Relaxed structures: Ag4Al3

Films of Ag4Al3 with (11-20) faces were cut to different thicknesses. Each has the bulk's composition, and bare surfaces. Indices refer to the conventional cell of the ordered crystal (R-3m). On the cubic axes of the simpler crystal in which Al and Ag aren't told apart, (11-20) is of the type {110}. The in-plane lattice was held at the bulk's, and all atoms relaxed.

Ag4Al3 (R-3m), relaxed in r2SCAN (VASP):
{"group": "R-3m", "cell": {"a": 2.906, "c": 47.86}, "sites": [["Ag", "6c", 0, 0, 0.1419], ["Ag", "6c", 0, 0, 0.4253], ["Al", "3a", 0, 0, 0], ["Al", "6c", 0, 0, 0.287]]}

Ag4Al3 (R-3m), relaxed in PBEsol (VASP):
{"group": "R-3m", "cell": {"a": 2.89, "c": 47.528}, "sites": [["Ag", "6c", 0, 0, 0.1422], ["Ag", "6c", 0, 0, 0.4262], ["Al", "3a", 0, 0, 0], ["Al", "6c", 0, 0, 0.286]]}

Ag4Al3 (R-3m), relaxed in LDA (SIESTA):
{"group": "R-3m", "cell": {"a": 2.865, "c": 47.193}, "sites": [["Ag", "6c", 0, 0, 0.1423], ["Ag", "6c", 0, 0, 0.4265], ["Al", "3a", 0, 0, 0], ["Al", "6c", 0, 0, 0.286]]}

The (11-20) surface of Ag4Al3 (R-3m), 4.3 Å film, relaxed in r2SCAN (VASP):
21
Lattice="16.042 0.0028 0 -0.5273 5.0058 0 0 0 15.8911" pbc="T T F"
Ag 11.635 0.058 6.512
Al 2.089 1.256 6.511
Al -0.264 2.503 6.513
Al 13.425 3.752 6.511
Ag 3.879 4.951 6.512
Ag 9.024 1.744 6.556
Ag 6.491 3.265 6.556
Al 0 0 7.946
Ag 6.739 0.757 7.946
Al 13.654 1.252 7.946
Ag 4.152 2.442 7.946
Ag 11.363 2.566 7.946
Al 1.861 3.756 7.946
Ag 8.775 4.252 7.946
Ag 9.024 1.744 9.336
Ag 6.491 3.265 9.336
Ag 11.635 0.058 9.379
Al 2.089 1.256 9.38
Al -0.264 2.503 9.378
Al 13.425 3.752 9.38
Ag 3.879 4.951 9.379

The (11-20) surface of Ag4Al3 (R-3m), 4.3 Å film, relaxed in PBEsol (VASP):
21
Lattice="15.9306 0.0001 0 -0.5245 4.9788 0 0 0 15.8911" pbc="T T F"
Ag 11.519 0.11 6.531
Al 2.113 1.229 6.485
Al -0.262 2.489 6.496
Al 13.293 3.75 6.485
Ag 3.888 4.869 6.531
Ag 8.964 1.74 6.575
Ag 6.442 3.239 6.575
Al 0 0 7.946
Ag 6.707 0.746 7.946
Al 13.527 1.263 7.946
Ag 4.142 2.37 7.946
Ag 11.264 2.609 7.946
Al 1.879 3.716 7.946
Ag 8.699 4.233 7.946
Ag 8.964 1.74 9.316
Ag 6.442 3.239 9.316
Ag 11.519 0.11 9.36
Al 2.113 1.229 9.406
Al -0.262 2.489 9.395
Al 13.293 3.75 9.406
Ag 3.888 4.869 9.36

The (11-20) surface of Ag4Al3 (R-3m), 4.3 Å film, relaxed in LDA (SIESTA):
21
Lattice="15.8168 0.0027 0 -0.5199 4.9354 0 0 0 15.8911" pbc="T T F"
Ag 11.401 0.108 6.532
Al 2.116 1.221 6.462
Al -0.26 2.468 6.494
Al 13.181 3.717 6.462
Ag 3.896 4.83 6.532
Ag 8.901 1.725 6.569
Ag 6.396 3.213 6.569
Al 0 0 7.946
Ag 6.67 0.749 7.946
Al 13.424 1.245 7.946
Ag 4.13 2.351 7.946
Ag 11.167 2.587 7.946
Al 1.873 3.694 7.946
Ag 8.627 4.189 7.946
Ag 8.901 1.725 9.322
Ag 6.396 3.213 9.322
Ag 11.401 0.108 9.359
Al 2.116 1.221 9.429
Al -0.26 2.468 9.397
Al 13.181 3.717 9.429
Ag 3.896 4.83 9.359

The (11-20) surface of Ag4Al3 (R-3m), 5.8 Å film, relaxed in r2SCAN (VASP):
28
Lattice="16.042 0.0028 0 -0.5273 5.0058 0 0 0 17.3367" pbc="T T F"
Ag 11.667 0.153 6.575
Al 2.076 1.235 6.598
Ag 9.016 1.73 6.618
Al -0.264 2.503 6.636
Ag 6.499 3.278 6.618
Al 13.438 3.773 6.598
Ag 3.847 4.855 6.575
Ag 4.154 2.357 7.804
Ag 11.361 2.652 7.804
Al 0 0 7.883
Ag 6.703 0.754 7.889
Al 13.68 1.312 7.908
Al 1.834 3.697 7.908
Ag 8.812 4.255 7.889
Al 2.098 1.194 9.428
Ag 9.075 1.752 9.448
Ag 6.439 3.257 9.448
Al 13.417 3.815 9.428
Ag 11.625 0.149 9.532
Al -0.264 2.503 9.454
Ag 3.89 4.86 9.532
Al 0 0 10.701
Ag 6.762 0.775 10.719
Al 13.702 1.27 10.738
Al 1.813 3.738 10.738
Ag 8.752 4.233 10.719
Ag 4.111 2.352 10.762
Ag 11.404 2.656 10.762

The (11-20) surface of Ag4Al3 (R-3m), 5.8 Å film, relaxed in PBEsol (VASP):
28
Lattice="15.9306 0.0001 0 -0.5245 4.9788 0 0 0 17.3367" pbc="T T F"
Ag 11.539 0.181 6.604
Al 2.099 1.203 6.578
Ag 8.95 1.73 6.643
Al -0.262 2.489 6.613
Ag 6.456 3.249 6.643
Al 13.307 3.776 6.578
Ag 3.868 4.798 6.604
Ag 4.148 2.309 7.82
Ag 11.258 2.67 7.82
Al 0 0 7.887
Ag 6.676 0.742 7.903
Al 13.551 1.318 7.903
Al 1.856 3.661 7.903
Ag 8.73 4.237 7.903
Al 2.118 1.171 9.434
Ag 8.992 1.748 9.434
Al -0.262 2.489 9.449
Ag 6.414 3.231 9.434
Al 13.288 3.808 9.434
Ag 11.521 0.181 9.517
Ag 3.885 4.798 9.517
Al 0 0 10.724
Ag 6.718 0.76 10.693
Ag 4.13 2.308 10.733
Ag 11.276 2.671 10.733
Ag 8.688 4.219 10.693
Al 13.569 1.286 10.759
Al 1.837 3.693 10.759

The (11-20) surface of Ag4Al3 (R-3m), 5.8 Å film, relaxed in LDA (SIESTA):
28
Lattice="15.8168 0.0027 0 -0.5199 4.9354 0 0 0 17.3367" pbc="T T F"
Ag 11.433 0.187 6.61
Al 2.101 1.19 6.566
Ag 8.884 1.716 6.64
Al -0.26 2.468 6.613
Ag 6.413 3.222 6.64
Al 13.196 3.748 6.566
Ag 3.864 4.751 6.61
Ag 4.139 2.287 7.842
Ag 11.158 2.651 7.842
Al 0 0 7.898
Ag 6.635 0.738 7.909
Al 13.451 1.312 7.914
Al 1.846 3.627 7.914
Ag 8.662 4.2 7.909
Al 2.106 1.159 9.423
Ag 8.922 1.733 9.428
Al -0.26 2.468 9.438
Ag 6.375 3.205 9.428
Al 13.191 3.779 9.423
Ag 11.418 0.184 9.495
Ag 3.879 4.754 9.495
Al 0 0 10.724
Ag 6.673 0.754 10.697
Ag 4.124 2.283 10.727
Ag 11.173 2.655 10.727
Ag 8.624 4.184 10.697
Al 13.456 1.281 10.771
Al 1.841 3.658 10.771

The (11-20) surface of Ag4Al3 (R-3m), 7.2 Å film, relaxed in r2SCAN (VASP):
35
Lattice="16.042 0.0028 0 -0.5273 5.0058 0 0 0 18.7823" pbc="T T F"
Ag 11.615 0.219 6.519
Ag 3.899 4.79 6.519
Al 2.12 1.125 6.597
Ag 9.025 1.741 6.556
Ag 6.49 3.268 6.556
Al 13.395 3.883 6.597
Al -0.264 2.503 6.668
Ag 6.749 0.745 7.893
Al 13.634 1.364 7.943
Ag 4.199 2.28 7.86
Ag 11.315 2.728 7.86
Al 1.88 3.644 7.943
Ag 8.765 4.264 7.893
Al 0 0 7.997
Ag 11.545 0.223 9.391
Al 2.155 1.13 9.391
Ag 9.031 1.771 9.391
Al -0.264 2.503 9.391
Ag 6.484 3.238 9.391
Al 13.36 3.879 9.391
Ag 3.969 4.785 9.391
Al 0 0 10.785
Al 13.634 1.364 10.839
Al 1.88 3.644 10.839
Ag 6.749 0.745 10.889
Ag 4.199 2.28 10.922
Ag 11.315 2.728 10.922
Ag 8.765 4.264 10.889
Al -0.264 2.503 12.114
Al 2.12 1.125 12.185
Ag 9.025 1.741 12.226
Ag 6.49 3.268 12.226
Al 13.395 3.883 12.185
Ag 11.615 0.219 12.263
Ag 3.899 4.79 12.263

The (11-20) surface of Ag4Al3 (R-3m), 7.2 Å film, relaxed in PBEsol (VASP):
35
Lattice="15.9306 0.0001 0 -0.5245 4.9788 0 0 0 18.7823" pbc="T T F"
Ag 11.487 0.241 6.557
Al 2.137 1.091 6.577
Ag 8.952 1.743 6.604
Al -0.262 2.489 6.64
Ag 6.454 3.236 6.604
Al 13.269 3.888 6.577
Ag 3.919 4.737 6.557
Ag 6.712 0.731 7.923
Al 13.507 1.37 7.924
Ag 4.189 2.236 7.881
Ag 11.217 2.743 7.881
Al 1.9 3.609 7.924
Ag 8.694 4.248 7.923
Al 0 0 7.985
Ag 11.453 0.251 9.391
Al 2.164 1.103 9.391
Ag 8.963 1.768 9.391
Al -0.262 2.489 9.391
Ag 6.443 3.211 9.391
Al 13.242 3.876 9.391
Ag 3.953 4.728 9.391
Al 0 0 10.797
Ag 6.712 0.731 10.859
Al 13.507 1.37 10.858
Ag 4.189 2.236 10.901
Ag 11.217 2.743 10.901
Al 1.9 3.609 10.858
Ag 8.694 4.248 10.859
Al -0.262 2.489 12.142
Ag 11.487 0.241 12.225
Al 2.137 1.091 12.205
Ag 8.952 1.743 12.178
Ag 6.454 3.236 12.178
Al 13.269 3.888 12.205
Ag 3.919 4.737 12.225

The (11-20) surface of Ag4Al3 (R-3m), 7.2 Å film, relaxed in LDA (SIESTA):
35
Lattice="15.8168 0.0027 0 -0.5199 4.9354 0 0 0 18.7823" pbc="T T F"
Ag 11.388 0.245 6.574
Al 2.131 1.088 6.578
Ag 8.887 1.734 6.611
Al -0.26 2.468 6.65
Ag 6.409 3.204 6.611
Al 13.165 3.85 6.578
Ag 3.909 4.693 6.574
Ag 6.67 0.727 7.934
Al 13.412 1.361 7.945
Ag 4.174 2.217 7.904
Ag 11.123 2.721 7.904
Al 1.885 3.577 7.945
Ag 8.627 4.211 7.934
Al 0 0 7.995
Ag 11.353 0.245 9.391
Al 2.144 1.091 9.391
Ag 8.896 1.752 9.391
Al -0.26 2.468 9.391
Ag 6.4 3.186 9.391
Al 13.153 3.847 9.391
Ag 3.944 4.693 9.391
Al 0 0 10.788
Ag 6.67 0.727 10.848
Al 13.412 1.361 10.837
Al 1.885 3.577 10.837
Ag 8.627 4.211 10.848
Ag 4.174 2.217 10.879
Ag 11.123 2.721 10.879
Al -0.26 2.468 12.132
Ag 11.388 0.245 12.208
Al 2.131 1.088 12.204
Ag 8.887 1.734 12.171
Ag 6.409 3.204 12.171
Al 13.165 3.85 12.204
Ag 3.909 4.693 12.208
